Crystal record: SmFe4Ge2 (Pnnm)

The starting structure is that of LuFe4Ge2 (Pnnm), with Lu replaced by Sm.

Method
VASP relaxed the atoms and the lattice in PBE, with PBE PAW potentials (Fe_pv, Ge_d, Sm_3), a 520 eV cutoff, Gaussian smearing of 0.1 eV and 4×4×7 k-points along the computed cell's own vectors. The spins are collinear and spin–orbit coupling is left out, so no moment has an orbital part. An atom's moment is the part within a sphere round it, so the atoms' moments needn't add up to the cell's. In a test, such moments on V to Ni lay typically 0.2 to 0.4 μB from measured ordered moments. In a test, a search of spin orders like the one below ended with antiparallel spins for three in four known antiferromagnets, and with parallel ones for seven in eight ferromagnets.

Computing times, on virtual CPUs of a shared server
Method | k-points | Work | Runs | Total CPU time
PBE (VASP) | 4×4×7 | 1 cell of 14 atoms, relaxed | 7 | 8.8 h
A total includes any relaxation, mostly from another method's geometry, and further runs for band edges, spin states, other properties or references, whose cells and meshes can differ.

The 4f electrons of Sm are frozen in the core, as in Sm³⁺, so no computed moment includes theirs. By Hund's rules the free ion has 0.71 μB, from spin and orbit together, and a crystal's field can lower that. The PBE formation energy is against the pure elements, each relaxed by the same method, and has no fitted corrections. In a test on known compounds, such values lay typically 0.05 eV per atom from measured enthalpies, and over 0.18 in one case of ten. It doesn't show whether the crystal is stable against other compounds.

Results
Property | Method and value
Net spin moment of the 14-atom cell, without the 4f electrons of Sm | PBE gives 16.86 μB
Formation energy | PBE gives −0.300 eV/atom
Volume | PBE gives 15.19 Å³ per atom

In PBE the state given has parallel spins, and no gap or one of under 0.1 eV. Its spins started with sizes of 3 μB on Fe. The crystal was first relaxed from a start with parallel spins, and two other patterns of signs were then tried at that geometry. The first state is the one given. The nearest other had antiparallel spins that cancel, and lay 21 meV per atom of Fe above it. An order that wasn't tried may lie lower. The relaxation kept the symmetry of the atoms and their starting spins. Any distortions of under 0.02 Å were then averaged out.

Structure
The crystal is orthorhombic (Pnnm). Its 14-atom cell in fractional coordinates:
a, b, c = 6.662, 7.787, 4.1 Å; α, β, γ = 90°, 90°, 90°
Fe 0.8567 0.3775 0.5
Fe 0.1433 0.6225 0.5
Fe 0.6433 0.8775 0
Fe 0.3567 0.1225 0
Fe 0.5564 0.1484 0.5
Fe 0.4436 0.8516 0.5
Fe 0.9436 0.6484 0
Fe 0.0564 0.3516 0
Ge 0.2481 0.316 0.5
Ge 0.7519 0.684 0.5
Ge 0.2519 0.816 0
Ge 0.7481 0.184 0
Sm 0.5 0.5 0
Sm 0 0 0.5

Spin moments in μB, without the 4f electrons of Sm, in the same order of atoms:
PBE: 2.31 2.31 2.31 2.31 2.11 2.11 2.11 2.11 −0.08 −0.08 −0.08 −0.08 −0.10 −0.10